Relaxed structures: TiTaC2

In TiTaC2, one Ta atom in 8 was replaced by Zr or Nb. All runs used one cell of 32 atoms, in which the atoms and the lattice relaxed.

Zr substituting for Ta in TiTaC2 (P4/mmm), 1 in 8, relaxed in r2SCAN (VASP):
{"group": "I4/mmm", "cell": {"a": 8.854, "c": 8.83}, "sites": [["C", "4d", 0, 0.5, 0.25], ["C", "4e", 0, 0, 0.2551], ["C", "8f", 0.25, 0.25, 0.25], ["C", "8i", 0, 0.2544, 0], ["C", "8j", 0, 0.2502, 0.5], ["Ta", "2b", 0, 0, 0.5], ["Ta", "4c", 0, 0.5, 0], ["Ta", "8h", 0.2498, 0.2498, 0.5], ["Ti", "16n", 0, 0.2504, 0.2506], ["Zr", "2a", 0, 0, 0]]}

Zr substituting for Ta in TiTaC2 (P4/mmm), 1 in 8, relaxed in PBE (VASP):
{"group": "I4/mmm", "cell": {"a": 8.867, "c": 8.841}, "sites": [["C", "4d", 0, 0.5, 0.25], ["C", "4e", 0, 0, 0.2549], ["C", "8f", 0.25, 0.25, 0.25], ["C", "8i", 0, 0.2542, 0], ["C", "8j", 0, 0.2502, 0.5], ["Ta", "2b", 0, 0, 0.5], ["Ta", "4c", 0, 0.5, 0], ["Ta", "8h", 0.2499, 0.2499, 0.5], ["Ti", "16n", 0, 0.2504, 0.2506], ["Zr", "2a", 0, 0, 0]]}

Nb substituting for Ta in TiTaC2 (P4/mmm), 1 in 8, relaxed in r2SCAN (VASP):
{"group": "I4/mmm", "cell": {"a": 8.82, "c": 8.802}, "sites": [["C", "4d", 0, 0.5, 0.25], ["C", "4e", 0, 0, 0.2512], ["C", "8f", 0.25, 0.25, 0.25], ["C", "8i", 0, 0.2512, 0], ["C", "8j", 0, 0.2499, 0.5], ["Nb", "2a", 0, 0, 0], ["Ta", "2b", 0, 0, 0.5], ["Ta", "4c", 0, 0.5, 0], ["Ta", "8h", 0.2494, 0.2494, 0], ["Ti", "16n", 0, 0.2497, 0.2499]]}

Nb substituting for Ta in TiTaC2 (P4/mmm), 1 in 8, relaxed in PBE (VASP):
{"group": "I4/mmm", "cell": {"a": 8.834, "c": 8.814}, "sites": [["C", "4d", 0, 0.5, 0.25], ["C", "4e", 0, 0, 0.2509], ["C", "8f", 0.25, 0.25, 0.25], ["C", "8i", 0, 0.2509, 0], ["C", "8j", 0, 0.2499, 0.5], ["Nb", "2a", 0, 0, 0], ["Ta", "2b", 0, 0, 0.5], ["Ta", "4c", 0, 0.5, 0], ["Ta", "8h", 0.2495, 0.2495, 0], ["Ti", "16n", 0, 0.2497, 0.2498]]}
